Relaxed structures: FeGa

In FeGa, one Ga atom in 16 was replaced by Li, Si or Pb. All runs used one cell of 32 atoms, in which the atoms and the lattice relaxed.

FeGa (Pm-3m), spin-polarized, relaxed in r2SCAN (VASP):
{"group": "Pm-3m", "cell": {"a": 2.936}, "sites": [["Fe", "1b", 0.5, 0.5, 0.5], ["Ga", "1a", 0, 0, 0]]}

Li substituting for Ga in FeGa (Pm-3m), 1 in 16, spin-polarized, relaxed in r2SCAN (VASP):
{"group": "Fm-3m", "cell": {"a": 11.81}, "sites": [["Fe", "32f", 0.1229, 0.1229, 0.3771], ["Fe", "32f", 0.1304, 0.1304, 0.1304], ["Ga", "4b", 0, 0, 0.5], ["Ga", "8c", 0.25, 0.25, 0.25], ["Ga", "24d", 0, 0.25, 0.25], ["Ga", "24e", 0, 0, 0.2326], ["Li", "4a", 0, 0, 0]]}

Li substituting for Ga in FeGa (Pm-3m), 1 in 16, spin-polarized, relaxed in PBEsol (GPAW):
{"group": "Fm-3m", "cell": {"a": 11.489}, "sites": [["Fe", "32f", 0.124, 0.124, 0.376], ["Fe", "32f", 0.1274, 0.1274, 0.1274], ["Ga", "4b", 0, 0, 0.5], ["Ga", "8c", 0.25, 0.25, 0.25], ["Ga", "24d", 0, 0.25, 0.25], ["Ga", "24e", 0, 0, 0.243], ["Li", "4a", 0, 0, 0]]}

Si substituting for Ga in FeGa (Pm-3m), 1 in 16, spin-polarized, relaxed in r2SCAN (VASP):
{"group": "Fm-3m", "cell": {"a": 11.734}, "sites": [["Fe", "32f", 0.1171, 0.1171, 0.1171], ["Fe", "32f", 0.1262, 0.1262, 0.3738], ["Ga", "4b", 0, 0, 0.5], ["Ga", "8c", 0.25, 0.25, 0.25], ["Ga", "24d", 0, 0.25, 0.25], ["Ga", "24e", 0, 0, 0.2595], ["Si", "4a", 0, 0, 0]]}

Si substituting for Ga in FeGa (Pm-3m), 1 in 16, spin-polarized, relaxed in PBEsol (GPAW):
{"group": "Fm-3m", "cell": {"a": 11.474}, "sites": [["Fe", "32f", 0.1192, 0.1192, 0.1192], ["Fe", "32f", 0.1268, 0.1268, 0.3732], ["Ga", "4b", 0, 0, 0.5], ["Ga", "8c", 0.25, 0.25, 0.25], ["Ga", "24d", 0, 0.25, 0.25], ["Ga", "24e", 0, 0, 0.2562], ["Si", "4a", 0, 0, 0]]}

Pb substituting for Ga in FeGa (Pm-3m), 1 in 16, spin-polarized, relaxed in r2SCAN (VASP):
{"group": "Fm-3m", "cell": {"a": 11.956}, "sites": [["Fe", "32f", 0.1295, 0.1295, 0.3705], ["Fe", "32f", 0.1333, 0.1333, 0.1333], ["Ga", "4b", 0, 0, 0.5], ["Ga", "8c", 0.25, 0.25, 0.25], ["Ga", "24d", 0, 0.25, 0.25], ["Ga", "24e", 0, 0, 0.2608], ["Pb", "4a", 0, 0, 0]]}

Pb substituting for Ga in FeGa (Pm-3m), 1 in 16, spin-polarized, relaxed in PBEsol (GPAW):
{"group": "Fm-3m", "cell": {"a": 11.579}, "sites": [["Fe", "32f", 0.1236, 0.1236, 0.3764], ["Fe", "32f", 0.1292, 0.1292, 0.1292], ["Ga", "4b", 0, 0, 0.5], ["Ga", "8c", 0.25, 0.25, 0.25], ["Ga", "24d", 0, 0.25, 0.25], ["Ga", "24e", 0, 0, 0.251], ["Pb", "4a", 0, 0, 0]]}
